Trigonal Hg7S5Se2 from first principles

Hg7S5Se2 was derived from Cd7S5Se2 (R3m; itself made from CdS by substitution) by replacing Cd by Hg.

How was it computed?
We optimised the atoms and lattice with plane-wave PBEsol in VASP, keeping the symmetry. For comparison we relaxed it with the machine-learned potential PET-OMat-S+D3(BJ).

Computing times, on virtual CPUs of a shared server
Method | k-points | One run
PBEsol (VASP) | 7×7×7 | 3.1 min on 8 CPUs
rSCAN (VASP) | 7×7×7 | 22 min on 12 CPUs
PET-OMat-S+D3(BJ) | n/a | under 1 s on 1 CPU
One run is the wall time to compute the 14-atom cell from scratch, at fixed geometry with those k-points, plus any analysis of its bands, orbitals and charges, which differs between methods.

The formation energy's elemental references include the S8 molecule.

Where are the atoms?
The crystal is trigonal, R3m (No. 160, hexagonal axes), with a = 4.213 Å, c = 72.381 Å. Its sites are S 3a (0, 0, 0.0336), 3a (0, 0, 0.1809), 3a (0, 0, 0.8941), 3a (0, 0, 0.6073), 3a (0, 0, 0.3204); Se 3a (0, 0, 0.7482), 3a (0, 0, 0.4652); Hg 3a (0, 0, 0.9983), 3a (0, 0, 0.7114), 3a (0, 0, 0.4288), 3a (0, 0, 0.1459), 3a (0, 0, 0.8588), 3a (0, 0, 0.5720), 3a (0, 0, 0.2851).

What does the calculation predict?
Property | PBEsol | PET-OMat-S+D3(BJ)
Formation energy (eV/atom) | −0.177 | −0.177
Volume per atom (Å³) | 26.49 | 26.92
Bulk modulus (GPa) | n/a | 53

It has no band gap in PBEsol.

What is known of its stability?
At 0 K, PET-OMat-S+D3(BJ) finds no imaginary vibration in a supercell of 56 atoms.